Relaxed structures: AgBrCl

Sheets with different numbers of layers were taken from layered AgBrCl, stacked as in the bulk. Each sheet stands free in vacuum, and its atoms and in-plane lattice relaxed.

AgBrCl (P21/m), relaxed in r2SCAN+D4:
{"group": "P2_1/m", "cell": {"a": 6.751, "b": 3.657, "c": 7.005, "beta": 115.58}, "sites": [["Ag", "2e", 0.2427, 0.75, 0.2454], ["Br", "2e", 0.4857, 0.75, 0.7526], ["Cl", "2e", 0.0063, 0.75, 0.7563]]}

A sheet of AgBrCl (P21/m), 1 layer, relaxed in r2SCAN+D3(BJ):
6
Lattice="3.5845 0 0 0 7.2947 0 0 0 16.1409" pbc="T T F"
Br 2.688 4.568 6.421
Cl 0.896 0.944 6.647
Ag 0.896 5.514 8.012
Ag 2.688 1.78 8.129
Cl 2.688 6.351 9.494
Br 0.896 2.727 9.72

A sheet of AgBrCl (P21/m), 1 layer, relaxed in rVV10:
6
Lattice="3.6437 0 0 0 7.3391 0 0 0 16.1409" pbc="T T F"
Br 2.733 4.581 6.394
Cl 0.911 0.94 6.616
Ag 0.911 5.545 8.019
Ag 2.733 1.794 8.122
Cl 2.733 6.399 9.524
Br 0.911 2.758 9.747

A sheet of AgBrCl (P21/m), 1 layer, relaxed in r2SCAN+D4:
6
Lattice="3.5888 0 0 0 7.3224 0 0 0 16.1409" pbc="T T F"
Br 2.692 4.585 6.427
Cl 0.897 0.946 6.65
Ag 0.897 5.537 8.013
Ag 2.692 1.786 8.127
Cl 2.692 6.377 9.491
Br 0.897 2.737 9.713

A sheet of AgBrCl (P21/m), 2 layers, relaxed in r2SCAN+D3(BJ):
12
Lattice="3.6472 0 0 0 7.275 0 0 0 21.8764" pbc="T T F"
Br 2.735 4.673 6.472
Cl 0.912 1.019 6.667
Ag 0.912 5.607 8.038
Ag 2.735 1.896 8.077
Cl 2.735 6.425 9.535
Br 0.912 2.831 9.665
Br 2.735 0.612 12.212
Cl 0.912 4.293 12.341
Ag 0.912 1.547 13.799
Ag 2.735 5.112 13.838
Cl 2.735 2.424 15.209
Br 0.912 6.045 15.404

A sheet of AgBrCl (P21/m), 2 layers, relaxed in rVV10:
12
Lattice="3.7166 0 0 0 7.3113 0 0 0 21.8764" pbc="T T F"
Br 2.787 4.701 6.43
Cl 0.929 1.04 6.632
Ag 0.929 5.661 8.018
Ag 2.787 1.944 8.052
Cl 2.787 6.482 9.554
Br 0.929 2.875 9.693
Br 2.787 0.586 12.184
Cl 0.929 4.289 12.323
Ag 0.929 1.517 13.824
Ag 2.787 5.111 13.859
Cl 2.787 2.421 15.245
Br 0.929 6.071 15.447

A sheet of AgBrCl (P21/m), 2 layers, relaxed in r2SCAN+D4:
12
Lattice="3.6517 0 0 0 7.3066 0 0 0 21.8764" pbc="T T F"
Br 2.739 4.707 6.467
Cl 0.913 1.039 6.666
Ag 0.913 5.646 8.027
Ag 2.739 1.92 8.073
Cl 2.739 6.463 9.523
Br 0.913 2.854 9.659
Br 2.739 0.605 12.217
Cl 0.913 4.302 12.353
Ag 0.913 1.539 13.804
Ag 2.739 5.119 13.849
Cl 2.739 2.419 15.21
Br 0.913 6.058 15.41
